Relaxed structures: In3GaAl2Sb6

In In3GaAl2Sb6, every Sb atom was replaced by P or As. Each began in the structure of In3GaAl2Sb6, and the atoms and the lattice relaxed within its symmetry.

In3GaAl2Sb6 (P-4m2), relaxed in r2SCAN:
{"group": "P-4m2", "cell": {"a": 4.493, "c": 19.078}, "sites": [["Al", "2e", 0, 0, 0.1668], ["Ga", "1d", 0, 0, 0.5], ["In", "1b", 0.5, 0.5, 0], ["In", "2f", 0.5, 0.5, 0.3338], ["Sb", "2g", 0, 0.5, 0.2446], ["Sb", "2g", 0, 0.5, 0.5774], ["Sb", "2g", 0, 0.5, 0.9109]]}

In3GaAl2P6 (P-4m2), relaxed in r2SCAN:
{"group": "P-4m2", "cell": {"a": 4.013, "c": 17.094}, "sites": [["Al", "2e", 0, 0, 0.1666], ["Ga", "1d", 0, 0, 0.5], ["In", "1b", 0.5, 0.5, 0], ["In", "2f", 0.5, 0.5, 0.3333], ["P", "2g", 0, 0.5, 0.2425], ["P", "2g", 0, 0.5, 0.5763], ["P", "2g", 0, 0.5, 0.9092]]}

In3GaAl2P6 (P-4m2), relaxed in PBEsol:
{"group": "P-4m2", "cell": {"a": 4.003, "c": 17.005}, "sites": [["Al", "2e", 0, 0, 0.1667], ["Ga", "1d", 0, 0, 0.5], ["In", "1b", 0.5, 0.5, 0], ["In", "2f", 0.5, 0.5, 0.3334], ["P", "2g", 0, 0.5, 0.2427], ["P", "2g", 0, 0.5, 0.5763], ["P", "2g", 0, 0.5, 0.9094]]}

In3GaAl2As6 (P-4m2), relaxed in r2SCAN:
{"group": "P-4m2", "cell": {"a": 4.159, "c": 17.692}, "sites": [["Al", "2e", 0, 0, 0.1665], ["As", "2g", 0, 0.5, 0.2426], ["As", "2g", 0, 0.5, 0.5768], ["As", "2g", 0, 0.5, 0.9096], ["Ga", "1d", 0, 0, 0.5], ["In", "1b", 0.5, 0.5, 0], ["In", "2f", 0.5, 0.5, 0.3331]]}

In3GaAl2As6 (P-4m2), held on the lattice of In3GaAl2Sb6, relaxed in r2SCAN:
{"group": "P-4m2", "cell": {"a": 4.493, "c": 19.078}, "sites": [["Al", "2e", 0, 0, 0.1661], ["As", "2g", 0, 0.5, 0.2427], ["As", "2g", 0, 0.5, 0.5784], ["As", "2g", 0, 0.5, 0.9105], ["Ga", "1d", 0, 0, 0.5], ["In", "1b", 0.5, 0.5, 0], ["In", "2f", 0.5, 0.5, 0.3323]]}

In3GaAl2As6 (P-4m2), held on the lattice of In3GaAl2Sb6, relaxed in PBEsol:
{"group": "P-4m2", "cell": {"a": 4.476, "c": 18.954}, "sites": [["Al", "2e", 0, 0, 0.1661], ["As", "2g", 0, 0.5, 0.243], ["As", "2g", 0, 0.5, 0.5783], ["As", "2g", 0, 0.5, 0.9107], ["Ga", "1d", 0, 0, 0.5], ["In", "1b", 0.5, 0.5, 0], ["In", "2f", 0.5, 0.5, 0.3325]]}
